Ge2IBr3 (P-3m1)

This crystal was built from GeI2 (P-3m1) by replacing 75% of the I by Br in an ordered pattern.

How was it computed?
The geometry is from r2SCAN+rVV10 (our DFT code, 500 eV cutoff) under symmetry constraints. Single-point runs followed with the hybrid HSE06 (VASP).

Computing times, on virtual CPUs of a shared AMD EPYC server
Method | k-points | One run
r2SCAN+rVV10 (our DFT code) | 4×3×3 | 40 s on 2 CPUs
SCAN0 (VASP) | 2×2×2 | not given
HSE06 (VASP) | 2×2×2 | not given
One run is the wall time to compute the 12-atom cell from scratch, at fixed geometry with those k-points, plus any analysis of its bands, orbitals and charges, which differs between methods.

Spin-orbit coupling is left out of the properties listed below, though the crystal holds I. The formation energy's elemental references include the Br2 molecule and the I2 molecule.

Where are the atoms?
The crystal is trigonal (P-3m1). Its primitive cell in fractional coordinates:
a, b, c = 6.555, 8.086, 8.086 Å; α, β, γ = 120°, 90°, 90°
Ge 0 0 0
Ge 0 0 0.5
Ge 0 0.5 0
Ge 0 0.5 0.5
Br 0.2413 0.1666 0.3334
Br 0.2413 0.1666 0.8332
Br 0.2413 0.6668 0.3334
Br 0.7587 0.3332 0.6666
Br 0.7587 0.8334 0.1668
Br 0.7587 0.8334 0.6666
I 0.283 0.6667 0.8333
I 0.717 0.3333 0.1667

What does the calculation predict?
Method | Band gap (eV) | Formation energy (eV/atom) | Volume per atom (Å³)
r2SCAN+rVV10 | 2.22 | −0.707 | 30.93
HSE06 | 2.70 | n/a | n/a

In r2SCAN+rVV10 the gap is direct in this ordered cell; the valence edge is mainly I p, Br p and Ge s; the conduction edge is mainly Ge p. SCAN0 typically makes a semiconductor's gap 0.7 eV too wide. The hybrid SCAN0 in the program VASP disagrees on the band gap, giving 3.46 eV.

What is known of its stability?
At 0 K, r2SCAN+rVV10 finds it unstable, with imaginary vibration at the zone centre (down to 44i cm⁻¹), though rVV10 in our DFT code finds no imaginary vibration at the zone centre. Its r2SCAN+rVV10 energy of mixing from GeI2 and GeBr2 in the P-3m1 structure is +5 meV/atom.